Relaxed structures from a DFT study of interstitial P in Ge (Fd-3m)

They can include metastable forms and reference structures, such as a clean host or a free molecule. Learned potentials proposed many of the starting structures, and made any amorphous part.

A periodic cell (Ge128P, atomic moments summing to 0.5 μB), relaxed in r2SCAN:
129
Lattice="11.353 -11.353 0 11.353 0 11.353 0 -11.353 11.353" pbc="T T T"
Ge 10.647 -9.234 2.126
Ge 7.81 -6.392 2.124
Ge 4.97 -3.553 2.131
Ge 2.134 -0.717 2.138
Ge 12.06 -13.491 3.544
Ge 9.22 -10.651 3.53
Ge 6.385 -7.807 3.539
Ge 3.545 -4.972 3.542
Ge 10.633 -12.075 4.959
Ge 7.807 -9.23 4.952
Ge 13.483 -9.224 4.959
Ge 4.965 -6.392 4.962
Ge 10.644 -6.391 4.953
Ge 2.129 -3.554 4.965
Ge 7.805 -3.55 4.961
Ge 4.971 -0.709 4.963
Ge 12.067 -16.336 6.378
Ge 9.19 -13.483 6.377
Ge 14.903 -13.484 6.376
Ge 6.385 -10.641 6.375
Ge 12.054 -10.645 6.37
Ge 3.549 -7.814 6.381
Ge 9.223 -7.809 6.373
Ge 6.386 -4.972 6.377
Ge 10.633 -14.913 7.775
Ge 7.802 -12.053 7.804
Ge 13.482 -12.059 7.786
Ge 4.969 -9.232 7.803
Ge 10.641 -9.226 7.796
Ge 16.328 -9.208 7.77
Ge 2.134 -6.396 7.803
Ge 7.807 -6.391 7.797
Ge 13.466 -6.383 7.804
Ge 4.968 -3.553 7.796
Ge 10.643 -3.555 7.803
Ge 7.811 -0.719 7.804
Ge 12.103 -19.183 9.242
Ge 14.904 -16.326 9.215
Ge 6.405 -13.466 9.244
Ge 12.047 -13.477 9.19
Ge 17.74 -13.487 9.214
Ge 3.556 -10.657 9.22
Ge 9.222 -10.637 9.222
Ge 14.899 -10.624 9.191
Ge 6.387 -7.808 9.218
Ge 12.052 -7.806 9.221
Ge 9.221 -4.973 9.22
Ge 9.293 -16.31 9.283
Ge 7.811 -14.91 10.65
Ge 13.469 -14.898 10.609
Ge 10.643 -12.065 10.631
Ge 16.314 -12.05 10.609
Ge 19.172 -9.25 10.646
Ge 7.806 -9.22 10.646
Ge 13.481 -9.224 10.631
Ge 4.969 -6.391 10.64
Ge 10.64 -6.387 10.646
Ge 16.33 -6.391 10.645
Ge 7.805 -3.552 10.64
Ge 10.673 -17.759 10.657
Ge 4.972 -12.062 10.659
Ge 2.158 -9.244 10.661
Ge 13.475 -3.557 10.659
Ge 10.658 -0.742 10.66
Ge 12.051 -16.315 12.027
Ge 14.878 -13.461 12.015
Ge 12.058 -10.64 12.049
Ge 17.733 -10.631 12.025
Ge 12.07 -22.009 12.066
Ge 9.227 -19.167 12.059
Ge 14.922 -19.173 12.067
Ge 6.388 -16.323 12.064
Ge 17.739 -16.324 12.057
Ge 3.549 -13.487 12.067
Ge 9.226 -13.478 12.056
Ge 20.587 -13.505 12.066
Ge 6.386 -10.634 12.069
Ge 9.219 -7.8 12.069
Ge 14.901 -7.81 12.052
Ge 12.055 -4.97 12.071
Ge 13.426 -17.756 13.401
Ge 16.293 -14.881 13.424
Ge 19.166 -12.017 13.404
Ge 10.645 -14.907 13.467
Ge 7.808 -12.062 13.477
Ge 13.476 -12.059 13.468
Ge 4.996 -9.212 13.512
Ge 10.645 -9.227 13.479
Ge 16.326 -9.227 13.469
Ge 7.801 -6.382 13.495
Ge 13.486 -6.394 13.473
Ge 10.634 -3.574 13.505
Ge 14.769 -16.282 14.758
Ge 17.695 -13.367 14.767
Ge 14.908 -21.993 14.896
Ge 12.063 -19.16 14.884
Ge 9.225 -16.319 14.892
Ge 20.555 -16.331 14.944
Ge 6.389 -13.48 14.895
Ge 12.053 -13.478 14.885
Ge 9.222 -10.644 14.897
Ge 14.896 -10.637 14.885
Ge 12.069 -7.807 14.893
Ge 17.75 -19.126 14.954
Ge 16.127 -17.693 16.159
Ge 19.106 -14.736 16.172
Ge 13.466 -14.894 16.308
Ge 10.643 -12.07 16.311
Ge 16.31 -12.051 16.308
Ge 13.487 -9.229 16.31
Ge 10.647 -6.429 16.35
Ge 7.842 -9.224 16.357
P 18.894 -17.381 17.404
Ge 17.256 -15.874 17.358
Ge 17.751 -22.003 17.734
Ge 14.887 -19.129 17.725
Ge 12.055 -16.32 17.726
Ge 9.228 -13.488 17.734
Ge 14.888 -13.472 17.736
Ge 12.141 -10.725 17.715
Ge 20.802 -19.383 17.819
Ge 16.241 -14.827 19.248
Ge 13.506 -12.093 19.159
Ge 10.814 -9.4 19.22
Ge 19.504 -18.064 19.436
Ge 20.598 -22.039 20.593
Ge 17.732 -19.21 20.617
Ge 14.88 -16.339 20.599
Ge 12.07 -13.496 20.573

A periodic cell (Ge128P, charge -1), relaxed in r2SCAN:
129
Lattice="11.353 -11.353 0 11.353 0 11.353 0 -11.353 11.353" pbc="T T T"
Ge 10.659 -9.234 2.127
Ge 7.812 -6.4 2.124
Ge 4.974 -3.544 2.142
Ge 2.163 -0.729 2.144
Ge 9.234 -10.655 3.545
Ge 12.074 -13.499 3.554
Ge 6.389 -7.81 3.551
Ge 3.549 -4.973 3.556
Ge 13.426 -9.239 4.867
Ge 10.645 -6.389 4.946
Ge 7.816 -3.551 4.95
Ge 10.652 -12.072 4.96
Ge 7.812 -9.235 4.957
Ge 4.972 -6.392 4.968
Ge 2.13 -3.56 4.982
Ge 5.015 -0.678 5.003
Ge 12.044 -16.346 6.378
Ge 9.221 -13.487 6.371
Ge 14.918 -13.475 6.378
Ge 6.386 -10.652 6.376
Ge 12.068 -10.641 6.369
Ge 3.545 -7.816 6.383
Ge 9.229 -7.809 6.376
Ge 6.395 -4.964 6.381
Ge 16.136 -9.141 7.668
Ge 10.635 -14.913 7.792
Ge 7.808 -12.067 7.792
Ge 13.498 -12.051 7.789
Ge 4.968 -9.235 7.795
Ge 10.649 -9.227 7.79
Ge 2.123 -6.396 7.798
Ge 7.812 -6.388 7.793
Ge 13.466 -6.378 7.772
Ge 10.641 -3.553 7.786
Ge 4.977 -3.543 7.799
Ge 7.842 -0.696 7.847
Ge 12.068 -19.179 9.227
Ge 9.19 -16.318 9.211
Ge 14.905 -16.325 9.212
Ge 6.381 -13.483 9.212
Ge 12.065 -13.48 9.201
Ge 17.758 -13.484 9.226
Ge 3.55 -10.654 9.224
Ge 9.228 -10.646 9.216
Ge 14.905 -10.608 9.211
Ge 6.388 -7.808 9.213
Ge 12.063 -7.801 9.212
Ge 9.231 -4.97 9.222
Ge 10.619 -17.756 10.604
Ge 7.803 -14.89 10.638
Ge 13.481 -14.9 10.62
Ge 4.974 -12.067 10.639
Ge 10.647 -12.067 10.626
Ge 16.34 -12.037 10.609
Ge 2.134 -9.24 10.647
Ge 7.807 -9.226 10.631
Ge 13.471 -9.224 10.637
Ge 4.971 -6.39 10.633
Ge 10.646 -6.393 10.637
Ge 7.815 -3.556 10.645
Ge 13.531 -3.599 10.626
Ge 16.272 -6.342 10.713
Ge 10.826 -0.9 10.703
Ge 19.491 -9.556 10.885
Ge 12.04 -16.325 12.023
Ge 14.906 -13.46 12.024
Ge 12.097 -22.026 12.09
Ge 9.268 -19.162 12.1
Ge 14.906 -19.165 12.059
Ge 6.402 -16.307 12.083
Ge 17.743 -16.325 12.061
Ge 3.559 -13.498 12.058
Ge 9.224 -13.475 12.062
Ge 20.6 -13.523 12.094
Ge 17.748 -10.688 12.106
Ge 6.392 -10.644 12.062
Ge 12.054 -10.644 12.062
Ge 9.224 -7.811 12.063
Ge 14.883 -7.823 12.084
Ge 12.078 -4.983 12.06
Ge 13.467 -17.734 13.44
Ge 16.311 -14.889 13.444
Ge 10.646 -14.903 13.463
Ge 7.809 -12.058 13.485
Ge 13.483 -12.065 13.462
Ge 19.166 -12.083 13.485
Ge 4.976 -9.226 13.48
Ge 10.637 -9.228 13.485
Ge 16.332 -9.23 13.477
Ge 7.803 -6.397 13.481
Ge 13.471 -6.399 13.5
Ge 10.657 -3.59 13.499
Ge 14.93 -22.016 14.908
Ge 12.042 -19.157 14.858
Ge 17.737 -19.159 14.914
Ge 20.593 -16.357 14.915
Ge 9.224 -16.323 14.888
Ge 14.883 -16.308 14.857
Ge 6.386 -13.472 14.914
Ge 12.056 -13.476 14.89
Ge 17.735 -13.466 14.861
Ge 9.218 -10.638 14.924
Ge 14.902 -10.644 14.888
Ge 12.042 -7.807 14.924
Ge 19.173 -14.846 16.223
Ge 16.291 -17.713 16.275
Ge 13.477 -14.897 16.295
Ge 10.645 -12.067 16.323
Ge 16.319 -12.067 16.3
Ge 7.794 -9.224 16.344
Ge 13.483 -9.234 16.304
Ge 10.587 -6.455 16.378
Ge 14.763 -19.135 17.595
Ge 17.709 -16.18 17.591
Ge 12.054 -16.312 17.723
Ge 9.21 -13.487 17.742
Ge 14.889 -13.475 17.725
Ge 12.067 -10.637 17.741
Ge 17.749 -21.94 17.839
Ge 20.492 -19.195 17.874
Ge 19.068 -17.545 19.024
Ge 16.309 -14.885 19.126
Ge 13.484 -12.063 19.142
Ge 10.639 -9.273 19.207
P 18.885 -20.36 20.21
Ge 17.334 -18.75 20.222
Ge 14.919 -16.341 20.561
Ge 12.155 -13.579 20.558
Ge 20.813 -22.236 20.662

A periodic cell (Ge128P, charge -1), relaxed in r2SCAN:
129
Lattice="11.353 -11.353 0 11.353 0 11.353 0 -11.353 11.353" pbc="T T T"
Ge 10.652 -9.224 2.132
Ge 7.811 -6.387 2.132
Ge 4.954 -3.555 2.134
Ge 2.119 -0.713 2.142
Ge 3.53 -4.979 3.549
Ge 12.047 -13.495 3.553
Ge 9.228 -10.641 3.558
Ge 6.388 -7.807 3.557
Ge 10.646 -12.062 4.976
Ge 7.81 -9.224 4.976
Ge 13.494 -9.218 4.976
Ge 4.96 -6.39 4.965
Ge 10.652 -6.384 4.97
Ge 2.123 -3.551 4.971
Ge 7.805 -3.548 4.967
Ge 4.981 -0.7 4.968
Ge 12.054 -16.337 6.387
Ge 14.908 -13.48 6.378
Ge 6.398 -10.638 6.416
Ge 12.071 -10.647 6.388
Ge 3.55 -7.816 6.395
Ge 9.234 -7.808 6.394
Ge 6.384 -4.974 6.383
Ge 9.248 -13.408 6.491
Ge 10.668 -14.902 7.818
Ge 13.496 -12.065 7.805
Ge 4.968 -9.219 7.817
Ge 10.656 -9.233 7.805
Ge 16.363 -9.238 7.782
Ge 2.135 -6.383 7.801
Ge 7.804 -6.389 7.797
Ge 13.525 -6.384 7.793
Ge 4.974 -3.546 7.796
Ge 10.654 -3.546 7.796
Ge 7.821 -0.696 7.769
Ge 7.821 -12.029 7.856
Ge 12.065 -19.159 9.218
Ge 9.23 -16.315 9.233
Ge 14.91 -16.325 9.221
Ge 12.084 -13.493 9.234
Ge 17.77 -13.479 9.198
Ge 14.95 -10.657 9.208
Ge 3.545 -10.646 9.235
Ge 9.232 -10.643 9.245
Ge 6.39 -7.801 9.233
Ge 12.149 -7.82 9.153
Ge 9.24 -4.978 9.198
Ge 6.385 -13.464 9.255
Ge 10.72 -6.426 10.509
Ge 10.654 -17.739 10.641
Ge 13.509 -14.905 10.65
Ge 10.673 -12.073 10.641
Ge 16.35 -12.083 10.636
Ge 7.762 -9.28 10.623
Ge 2.126 -9.221 10.641
Ge 13.531 -9.245 10.612
Ge 19.169 -9.223 10.638
Ge 4.974 -6.383 10.645
Ge 16.321 -6.39 10.647
Ge 7.847 -3.534 10.614
Ge 10.644 -0.705 10.633
Ge 7.809 -14.899 10.651
Ge 4.947 -12.064 10.671
Ge 13.419 -3.587 10.693
Ge 9.582 -8.171 11.722
Ge 17.734 -16.262 12.019
Ge 12.243 -10.793 12.033
Ge 12.065 -21.999 12.066
Ge 9.233 -19.157 12.068
Ge 14.898 -19.155 12.061
Ge 6.385 -16.321 12.073
Ge 12.075 -16.32 12.066
Ge 3.519 -13.499 12.073
Ge 9.238 -13.483 12.064
Ge 14.961 -13.521 12.079
Ge 20.585 -13.467 12.066
Ge 6.37 -10.655 12.102
Ge 17.75 -10.646 12.063
Ge 14.908 -7.816 12.066
Ge 11.979 -5.035 12.104
Ge 10.825 -9.434 13.418
Ge 13.491 -17.735 13.486
Ge 10.655 -14.903 13.481
Ge 16.355 -14.906 13.493
Ge 7.81 -12.078 13.486
Ge 13.591 -12.141 13.492
Ge 19.161 -12.06 13.488
Ge 4.954 -9.207 13.49
Ge 16.329 -9.232 13.483
Ge 13.474 -6.41 13.481
Ge 10.591 -3.553 13.507
P 9.433 -7.135 13.677
Ge 18.854 -17.391 13.806
Ge 14.902 -21.998 14.907
Ge 12.071 -19.156 14.91
Ge 9.23 -16.317 14.908
Ge 14.906 -16.312 14.914
Ge 6.38 -13.488 14.902
Ge 12.081 -13.483 14.901
Ge 17.742 -13.459 14.937
Ge 9.251 -10.643 14.858
Ge 14.917 -10.644 14.926
Ge 12.037 -7.822 14.875
Ge 17.624 -19.108 14.972
Ge 20.502 -16.108 15.089
Ge 7.844 -9.159 16.235
Ge 13.488 -14.894 16.323
Ge 10.648 -12.059 16.3
Ge 16.326 -12.048 16.341
Ge 13.486 -9.217 16.312
Ge 10.608 -6.369 16.285
Ge 16.255 -17.722 16.393
Ge 19.125 -14.742 16.495
Ge 17.798 -21.962 17.681
Ge 20.582 -19.14 17.733
Ge 12.081 -16.325 17.746
Ge 9.245 -13.483 17.727
Ge 12.071 -10.648 17.736
Ge 14.905 -19.163 17.774
Ge 17.715 -16.299 17.784
Ge 14.907 -13.48 17.758
Ge 10.645 -9.218 19.139
Ge 19.161 -17.731 19.159
Ge 16.306 -14.891 19.205
Ge 13.477 -12.066 19.165
Ge 20.585 -21.993 20.565
Ge 17.746 -19.154 20.58
Ge 14.881 -16.311 20.618
Ge 12.066 -13.492 20.59

A periodic cell (Ge54P, charge -1), relaxed in r2SCAN:
55
Lattice="8.5147 -8.5147 0 8.5147 0 8.5147 0 -8.5147 8.5147" pbc="T T T"
Ge 5.038 -3.556 2.147
Ge 2.121 -0.742 2.135
Ge 7.902 -6.335 2.198
Ge 9.188 -10.707 3.517
Ge 6.416 -7.811 3.52
Ge 3.577 -4.975 3.539
Ge 7.726 -9.335 4.918
Ge 10.652 -6.685 4.905
Ge 5.013 -6.384 4.948
Ge 2.141 -3.557 4.94
Ge 7.9 -3.532 5.001
Ge 5.024 -0.763 4.958
Ge 9.13 -7.96 6.311
Ge 9.247 -13.489 6.383
Ge 6.394 -10.686 6.441
Ge 12.078 -10.664 6.385
Ge 3.576 -7.788 6.381
Ge 6.425 -4.954 6.378
Ge 11.389 -5.773 7.014
Ge 7.862 -6.404 7.733
Ge 7.848 -12.078 7.826
Ge 5.027 -9.178 7.806
Ge 10.659 -9.227 7.781
Ge 2.15 -6.39 7.808
Ge 13.577 -6.35 7.772
Ge 5.002 -3.547 7.804
Ge 7.726 -0.596 7.819
Ge 10.603 -3.095 7.882
Ge 9.405 -4.968 9.032
Ge 12.095 -13.486 9.23
Ge 9.284 -10.658 9.238
Ge 14.945 -10.654 9.242
Ge 6.455 -7.767 9.229
Ge 12.149 -7.801 9.167
Ge 9.234 -16.303 9.252
Ge 6.449 -13.506 9.263
Ge 3.67 -10.546 9.322
Ge 7.874 -9.205 10.634
Ge 13.53 -9.196 10.566
Ge 4.98 -6.41 10.649
Ge 10.725 -6.367 10.551
Ge 7.834 -3.643 10.574
Ge 10.714 -12.053 10.664
Ge 12.117 -16.449 12.014
Ge 12.151 -10.539 11.992
Ge 9.28 -7.715 12.019
Ge 14.86 -13.473 12.093
Ge 6.479 -10.659 12.067
Ge 9.383 -13.489 12.172
Ge 10.676 -9.164 13.418
Ge 13.468 -11.951 13.478
Ge 7.814 -6.365 13.452
P 11.37 -12.287 14.358
Ge 14.896 -16.28 14.875
Ge 9.131 -10.411 14.897

A periodic cell (Ge128P, charge +1), relaxed in r2SCAN:
129
Lattice="11.353 -11.353 0 11.353 0 11.353 0 -11.353 11.353" pbc="T T T"
Ge 4.98 -3.536 2.141
Ge 7.784 -6.318 2.198
Ge 2.197 -0.731 2.198
Ge 10.699 -9.178 2.379
Ge 12.061 -13.482 3.558
Ge 9.173 -10.696 3.575
Ge 6.385 -7.807 3.558
Ge 3.556 -4.959 3.55
Ge 10.657 -12.063 4.979
Ge 7.805 -9.211 4.979
Ge 13.521 -9.218 5.031
Ge 4.979 -6.373 4.965
Ge 10.652 -6.349 5.031
Ge 2.142 -3.536 4.964
Ge 7.813 -3.528 4.985
Ge 4.988 -0.704 4.985
Ge 12.067 -16.299 6.373
Ge 9.22 -13.476 6.388
Ge 14.907 -13.473 6.392
Ge 6.393 -10.647 6.387
Ge 12.067 -10.641 6.404
Ge 3.569 -7.801 6.375
Ge 9.229 -7.802 6.404
Ge 6.397 -4.961 6.394
Ge 10.655 -14.881 7.793
Ge 7.813 -12.055 7.808
Ge 13.485 -12.064 7.811
Ge 4.987 -9.213 7.792
Ge 10.649 -9.22 7.813
Ge 16.32 -9.226 7.804
Ge 7.807 -6.385 7.811
Ge 13.495 -6.373 7.822
Ge 2.184 -6.329 7.754
Ge 4.983 -3.533 7.804
Ge 10.643 -3.548 7.804
Ge 7.83 -0.685 7.819
Ge 12.108 -19.115 9.135
Ge 9.175 -16.266 9.182
Ge 14.922 -16.299 9.234
Ge 6.392 -13.477 9.224
Ge 12.065 -13.477 9.234
Ge 17.753 -13.468 9.224
Ge 3.603 -10.694 9.182
Ge 9.23 -10.639 9.234
Ge 14.899 -10.639 9.23
Ge 6.392 -7.804 9.233
Ge 12.069 -7.799 9.231
Ge 9.23 -4.969 9.23
Ge 10.663 -17.626 10.598
Ge 7.803 -14.878 10.645
Ge 13.491 -14.89 10.643
Ge 4.991 -12.065 10.645
Ge 10.649 -12.056 10.647
Ge 16.31 -12.074 10.634
Ge 19.073 -9.253 10.606
Ge 2.242 -9.208 10.596
Ge 7.813 -9.219 10.647
Ge 13.486 -9.217 10.646
Ge 4.978 -6.378 10.643
Ge 10.651 -6.382 10.647
Ge 7.795 -3.557 10.634
Ge 10.617 -0.792 10.607
Ge 16.321 -6.379 10.655
Ge 13.489 -3.546 10.656
P 11.246 -19.967 11.549
Ge 12.115 -22.163 11.987
Ge 9.052 -19.106 11.985
Ge 14.938 -19.151 12.083
Ge 6.389 -16.305 12.069
Ge 12.071 -16.282 12.085
Ge 17.742 -16.318 12.071
Ge 3.564 -13.479 12.07
Ge 9.229 -13.472 12.07
Ge 14.903 -13.479 12.072
Ge 20.564 -13.517 12.068
Ge 17.703 -10.658 12.069
Ge 6.397 -10.64 12.07
Ge 12.068 -10.637 12.07
Ge 9.231 -7.801 12.07
Ge 14.902 -7.799 12.073
Ge 12.069 -4.966 12.073
Ge 13.476 -17.746 13.471
Ge 10.651 -14.874 13.493
Ge 16.315 -14.906 13.48
Ge 7.816 -12.053 13.485
Ge 13.486 -12.056 13.484
Ge 19.139 -12.083 13.453
Ge 4.994 -9.217 13.492
Ge 10.652 -9.217 13.485
Ge 16.316 -9.219 13.488
Ge 7.812 -6.382 13.483
Ge 13.489 -6.38 13.488
Ge 10.649 -3.552 13.488
Ge 14.935 -21.964 14.94
Ge 17.753 -19.15 14.916
Ge 9.259 -16.287 14.941
Ge 14.894 -16.327 14.898
Ge 20.58 -16.319 14.91
Ge 6.4 -13.469 14.91
Ge 12.071 -13.468 14.916
Ge 17.733 -13.489 14.905
Ge 9.233 -10.636 14.909
Ge 14.902 -10.64 14.911
Ge 12.069 -7.799 14.909
Ge 12.137 -19.085 15.039
Ge 16.321 -17.732 16.314
Ge 13.489 -14.9 16.314
Ge 19.16 -14.898 16.318
Ge 10.651 -12.052 16.325
Ge 16.323 -12.061 16.318
Ge 7.816 -9.217 16.325
Ge 13.488 -9.218 16.322
Ge 10.65 -6.38 16.321
Ge 20.582 -19.149 17.743
Ge 17.734 -16.314 17.738
Ge 14.907 -13.487 17.738
Ge 12.072 -10.64 17.743
Ge 17.757 -21.987 17.754
Ge 14.927 -19.139 17.769
Ge 12.083 -16.295 17.769
Ge 9.234 -13.464 17.755
Ge 19.144 -17.741 19.147
Ge 13.48 -12.077 19.147
Ge 10.653 -9.215 19.146
Ge 16.326 -14.895 19.159
Ge 20.601 -21.973 20.602
Ge 17.707 -19.147 20.566
Ge 14.914 -16.306 20.595
Ge 12.073 -13.513 20.566

A periodic cell (Ge54P, charge +1), relaxed in r2SCAN:
55
Lattice="8.5147 -8.5147 0 8.5147 0 8.5147 0 -8.5147 8.5147" pbc="T T T"
Ge 4.991 -3.522 2.078
Ge 7.814 -6.412 2.157
Ge 2.106 -0.727 2.164
Ge 6.327 -7.786 3.538
Ge 3.555 -4.933 3.495
Ge 9.206 -10.707 3.608
Ge 7.814 -9.108 4.95
Ge 4.967 -6.318 4.936
Ge 10.651 -6.326 4.92
Ge 7.797 -3.524 4.944
Ge 2.146 -3.591 4.986
Ge 4.947 -0.71 4.956
Ge 6.626 -11.31 6.2
Ge 3.49 -7.725 6.288
Ge 9.352 -13.67 6.363
Ge 12.054 -10.643 6.387
Ge 9.287 -7.686 6.393
Ge 6.381 -4.926 6.386
P 6.931 -9.362 7.211
Ge 8.002 -12.386 7.841
Ge 10.629 -9.21 7.771
Ge 13.475 -6.411 7.789
Ge 7.801 -6.313 7.816
Ge 4.95 -3.539 7.804
Ge 10.642 -3.516 7.794
Ge 7.796 -0.716 7.8
Ge 4.793 -8.902 7.889
Ge 2.173 -6.465 7.85
Ge 9.145 -10.617 9.138
Ge 12.038 -13.451 9.236
Ge 3.562 -10.612 9.202
Ge 14.885 -10.638 9.227
Ge 12.034 -7.8 9.215
Ge 9.228 -4.915 9.248
Ge 9.209 -16.356 9.252
Ge 6.372 -13.556 9.25
Ge 6.352 -7.636 9.336
Ge 10.593 -12.012 10.582
Ge 7.75 -9.209 10.6
Ge 13.464 -9.209 10.613
Ge 10.63 -6.372 10.63
Ge 4.908 -6.298 10.714
Ge 7.773 -3.538 10.651
Ge 9.22 -13.438 12.041
Ge 12.011 -10.596 12.015
Ge 9.194 -7.815 12.017
Ge 12.044 -16.314 12.074
Ge 14.897 -13.487 12.076
Ge 6.372 -10.625 12.055
Ge 13.367 -12.119 13.357
Ge 10.601 -9.214 13.449
Ge 7.794 -6.421 13.464
Ge 14.892 -16.339 14.898
Ge 12.051 -13.483 14.934
Ge 9.215 -10.632 14.894

A periodic cell (Ge128P, charge +1), relaxed in r2SCAN:
129
Lattice="11.353 -11.353 0 11.353 0 11.353 0 -11.353 11.353" pbc="T T T"
Ge 7.813 -6.388 2.139
Ge 4.975 -3.53 2.114
Ge 2.144 -0.714 2.12
Ge 10.615 -9.244 2.184
Ge 12.078 -13.49 3.537
Ge 6.333 -7.773 3.523
Ge 3.548 -4.941 3.53
Ge 9.195 -10.718 3.615
Ge 7.827 -9.075 4.946
Ge 10.696 -6.321 4.945
Ge 10.672 -12.11 4.997
Ge 13.479 -9.237 4.971
Ge 4.964 -6.336 4.956
Ge 2.137 -3.545 4.967
Ge 7.807 -3.538 4.97
Ge 4.971 -0.711 4.968
Ge 6.61 -11.358 6.244
Ge 3.451 -7.694 6.324
Ge 12.095 -16.352 6.382
Ge 9.373 -13.684 6.364
Ge 14.906 -13.483 6.393
Ge 12.072 -10.657 6.401
Ge 9.317 -7.702 6.39
Ge 6.392 -4.95 6.402
P 6.884 -9.357 7.146
Ge 10.731 -15.002 7.842
Ge 13.489 -12.073 7.814
Ge 10.644 -9.227 7.788
Ge 16.323 -9.234 7.81
Ge 2.107 -6.368 7.831
Ge 13.481 -6.402 7.807
Ge 7.819 -6.346 7.827
Ge 4.965 -3.542 7.816
Ge 10.653 -3.526 7.812
Ge 7.806 -0.709 7.812
Ge 8.022 -12.405 7.87
Ge 4.771 -8.896 7.918
Ge 12.061 -19.171 9.242
Ge 9.238 -16.359 9.249
Ge 14.884 -16.292 9.247
Ge 12.059 -13.476 9.239
Ge 17.738 -13.477 9.238
Ge 3.567 -10.631 9.207
Ge 9.18 -10.645 9.172
Ge 14.899 -10.645 9.235
Ge 12.053 -7.813 9.229
Ge 9.236 -4.934 9.248
Ge 6.38 -13.578 9.261
Ge 6.363 -7.656 9.364
Ge 4.999 -12.054 10.614
Ge 16.315 -12.065 10.649
Ge 10.622 -12.041 10.617
Ge 7.775 -9.228 10.628
Ge 13.475 -9.228 10.641
Ge 10.642 -6.384 10.641
Ge 16.327 -6.397 10.649
Ge 13.488 -3.55 10.642
Ge 10.644 -17.771 10.675
Ge 7.827 -14.944 10.678
Ge 13.468 -14.884 10.659
Ge 2.134 -9.228 10.653
Ge 19.161 -9.232 10.65
Ge 4.923 -6.292 10.742
Ge 7.805 -3.531 10.659
Ge 10.65 -0.706 10.655
Ge 3.563 -13.471 12.038
Ge 9.222 -7.825 12.042
Ge 12.055 -21.998 12.093
Ge 9.218 -19.184 12.096
Ge 14.894 -19.161 12.088
Ge 6.386 -16.338 12.083
Ge 12.06 -16.325 12.074
Ge 17.754 -16.292 12.106
Ge 9.234 -13.473 12.057
Ge 14.901 -13.48 12.077
Ge 20.588 -13.479 12.08
Ge 12.055 -10.652 12.056
Ge 17.741 -10.653 12.067
Ge 6.389 -10.647 12.071
Ge 14.892 -7.808 12.061
Ge 12.066 -4.971 12.063
Ge 13.468 -17.752 13.489
Ge 10.644 -14.893 13.474
Ge 16.305 -14.92 13.482
Ge 7.812 -12.066 13.477
Ge 13.471 -12.064 13.48
Ge 19.14 -12.082 13.488
Ge 4.966 -9.233 13.485
Ge 10.64 -9.231 13.466
Ge 16.314 -9.23 13.462
Ge 7.81 -6.413 13.47
Ge 13.486 -6.383 13.479
Ge 10.648 -3.558 13.483
Ge 14.902 -22.003 14.908
Ge 12.062 -19.164 14.918
Ge 17.742 -19.171 14.904
Ge 20.588 -16.358 14.887
Ge 9.225 -16.301 14.903
Ge 14.897 -16.34 14.912
Ge 17.748 -13.555 14.874
Ge 6.39 -13.476 14.903
Ge 12.058 -13.48 14.91
Ge 9.225 -10.642 14.898
Ge 14.879 -10.615 14.889
Ge 12.056 -7.81 14.886
Ge 16.217 -12.193 16.198
Ge 16.318 -17.761 16.32
Ge 19.17 -14.961 16.31
Ge 13.477 -14.908 16.313
Ge 10.638 -12.06 16.317
Ge 7.808 -9.233 16.32
Ge 13.455 -9.224 16.317
Ge 10.65 -6.404 16.321
Ge 17.742 -22.001 17.747
Ge 14.9 -19.175 17.748
Ge 20.583 -19.173 17.744
Ge 17.747 -16.359 17.744
Ge 9.226 -13.474 17.749
Ge 12.055 -10.649 17.747
Ge 12.084 -16.297 17.769
Ge 14.883 -13.532 17.775
Ge 19.17 -17.762 19.167
Ge 16.323 -14.954 19.158
Ge 13.49 -12.056 19.151
Ge 10.644 -9.231 19.167
Ge 20.581 -22.003 20.591
Ge 17.741 -19.17 20.588
Ge 14.893 -16.344 20.593
Ge 12.077 -13.47 20.591
